Relaxed structures: BeAg2SiTe4

In BeAg2SiTe4, a fraction x of the Te atoms was replaced by Se. Every composition used one cell of 8 atoms with 4 of these sites, and the atoms and the lattice relaxed.

BeAg2SiTe4 (I-4), relaxed in HSE06 (VASP):
{"group": "I-4", "cell": {"a": 6.257, "c": 11.442}, "sites": [["Ag", "2a", 0, 0, 0], ["Ag", "2d", 0, 0.5, 0.75], ["Be", "2b", 0, 0, 0.5], ["Si", "2c", 0, 0.5, 0.25], ["Te", "8g", 0.2087, 0.2462, 0.3793]]}

BeAg2SiTe4 (I-4), relaxed in PBEsol (VASP):
{"group": "I-4", "cell": {"a": 6.157, "c": 11.481}, "sites": [["Ag", "2a", 0, 0, 0], ["Ag", "2d", 0, 0.5, 0.75], ["Be", "2b", 0, 0, 0.5], ["Si", "2c", 0, 0.5, 0.25], ["Te", "8g", 0.2161, 0.2438, 0.38]]}

BeAg2SiTe4 (I-4), relaxed in LDA (GPAW):
{"group": "I-4", "cell": {"a": 6.065, "c": 11.412}, "sites": [["Ag", "2a", 0, 0, 0], ["Ag", "2d", 0, 0.5, 0.75], ["Be", "2b", 0, 0, 0.5], ["Si", "2c", 0, 0.5, 0.25], ["Te", "8g", 0.2183, 0.243, 0.3801]]}

BeAg2SiTe4 (I-4), relaxed in LAK (VASP):
{"group": "I-4", "cell": {"a": 6.409, "c": 11.594}, "sites": [["Ag", "2a", 0, 0, 0], ["Ag", "2d", 0, 0.5, 0.75], ["Be", "2b", 0, 0, 0.5], ["Si", "2c", 0, 0.5, 0.25], ["Te", "8g", 0.2056, 0.2469, 0.379]]}

BeAg2SiTe3Se (P1), relaxed in PBEsol (VASP):
8
Lattice="-3.0786 3.0557 5.619 2.9543 -3.0703 5.5591 3.074 3.0658 -5.627" pbc="T T T"
Te 1.728 1.575 -1.384
Ag -0.033 0.108 0.067
Te 1.502 4.312 1.287
Ag 2.991 0.056 2.684
Si -0.108 2.993 2.746
Te 1.269 1.482 4.244
Be 0.042 -0.084 5.654
Se 1.396 -1.295 6.944

BeAg2SiTe3Se (P1), relaxed in r2SCAN (VASP):
8
Lattice="-3.129 3.1108 5.6065 2.9954 -3.1209 5.5402 3.1278 3.1197 -5.6119" pbc="T T T"
Te 1.784 1.584 -1.387
Te 1.516 4.363 1.294
Ag 3.037 0.057 2.681
Si -0.108 3.051 2.735
Te 1.256 1.521 4.221
Ag 2.96 -3.017 5.601
Be 0.036 -0.082 5.641
Se 1.429 -1.274 6.932

BeAg2SiTe2Se2 (C2), relaxed in PBEsol (VASP):
{"group": "C2", "cell": {"a": 8.485, "b": 10.84, "c": 5.881, "beta": 133.8}, "sites": [["Ag", "2a", 0, 0.9864, 0], ["Ag", "2b", 0, 0.7658, 0.5], ["Be", "2a", 0, 0.4888, 0], ["Se", "4c", 0.1967, 0.3799, 0.4451], ["Si", "2b", 0, 0.2575, 0.5], ["Te", "4c", 0.2422, 0.6208, 0.0233]]}

BeAg2SiTe2Se2 (C2), relaxed in r2SCAN (VASP):
{"group": "C2", "cell": {"a": 8.636, "b": 10.775, "c": 5.97, "beta": 133.64}, "sites": [["Ag", "2a", 0, 0.0126, 0], ["Ag", "2b", 0, 0.2351, 0.5], ["Be", "2a", 0, 0.5117, 0], ["Se", "4c", 0.1904, 0.621, 0.9398], ["Si", "2b", 0, 0.7416, 0.5], ["Te", "4c", 0.2445, 0.3785, 0.4586]]}

BeAg2SiTe2Se2 (C2), relaxed in LDA (GPAW):
{"group": "C2", "cell": {"a": 8.356, "b": 10.798, "c": 5.805, "beta": 133.88}, "sites": [["Ag", "2a", 0, 0.9874, 0], ["Ag", "2b", 0, 0.7647, 0.5], ["Be", "2a", 0, 0.489, 0], ["Se", "4c", 0.1996, 0.3801, 0.447], ["Si", "2b", 0, 0.2573, 0.5], ["Te", "4c", 0.2415, 0.6207, 0.0211]]}

BeAg2SiTe2Se2 (C2), relaxed in LAK (VASP):
{"group": "C2", "cell": {"a": 8.845, "b": 10.849, "c": 6.111, "beta": 133.49}, "sites": [["Ag", "2a", 0, 0.0093, 0], ["Ag", "2b", 0, 0.2384, 0.5], ["Be", "2a", 0, 0.5126, 0], ["Se", "4c", 0.1831, 0.6212, 0.9315], ["Si", "2b", 0, 0.7404, 0.5], ["Te", "4c", 0.2454, 0.3784, 0.4527]]}

BeAg2SiTeSe3 (P1), relaxed in r2SCAN (VASP):
8
Lattice="-2.9599 3.1383 5.3091 2.956 -2.9459 5.2045 2.966 2.9519 -5.2064" pbc="T T T"
Te 1.761 1.517 -1.223
Ag 5.8 -0.021 0.076
Se 1.504 4.246 1.32
Ag 2.878 0.049 2.535
Si 0.061 3.034 2.638
Se 1.232 1.57 3.974
Be 0.077 0.186 5.314
Se 1.493 -1.045 6.542

BeAg2SiSe4 (I-4), relaxed in HSE06 (VASP):
{"group": "I-4", "cell": {"a": 5.902, "c": 10.276}, "sites": [["Ag", "2a", 0, 0, 0], ["Ag", "2d", 0, 0.5, 0.75], ["Be", "2b", 0, 0, 0.5], ["Se", "8g", 0.1929, 0.2486, 0.3781], ["Si", "2c", 0, 0.5, 0.25]]}

BeAg2SiSe4 (I-4), relaxed in LAK (VASP):
{"group": "I-4", "cell": {"a": 6.032, "c": 10.32}, "sites": [["Ag", "2a", 0, 0, 0], ["Ag", "2d", 0, 0.5, 0.75], ["Be", "2b", 0, 0, 0.5], ["Se", "8g", 0.1882, 0.2495, 0.3778], ["Si", "2c", 0, 0.5, 0.25]]}
